Relaxed structures: PbSnSSe

In PbSnSSe, every Sn atom was replaced by Mg, Ge or Cd. Each began in the structure of PbSnSSe, and the atoms and the lattice relaxed within its symmetry.

PbSnSSe (P4/mmm), unstable to distortion according to a learned potential, relaxed in PBE (Quantum ESPRESSO):
{"group": "P4/mmm", "cell": {"a": 4.277, "c": 6.028}, "sites": [["Pb", "1d", 0.5, 0.5, 0.5], ["S", "1c", 0.5, 0.5, 0], ["Se", "1b", 0, 0, 0.5], ["Sn", "1a", 0, 0, 0]]}

PbGeSSe (P4/mmm), held on the lattice of PbSnSSe, relaxed in PBE (Quantum ESPRESSO):
{"group": "P4/mmm", "cell": {"a": 4.279, "c": 6.021}, "sites": [["Ge", "1a", 0, 0, 0], ["Pb", "1d", 0.5, 0.5, 0.5], ["S", "1c", 0.5, 0.5, 0], ["Se", "1b", 0, 0, 0.5]]}
